Relaxed structures: CoGa

In CoGa, a fraction x of the Ga atoms was replaced by Al. Every composition used one cell of 8 atoms with 4 of these sites, and the atoms and the lattice relaxed.

Co2AlGa (P4/mmm), relaxed in PBE:
{"group": "P4/mmm", "cell": {"a": 4.045, "c": 2.877}, "sites": [["Al", "1b", 0, 0, 0.5], ["Co", "2f", 0, 0.5, 0], ["Ga", "1d", 0.5, 0.5, 0.5]]}
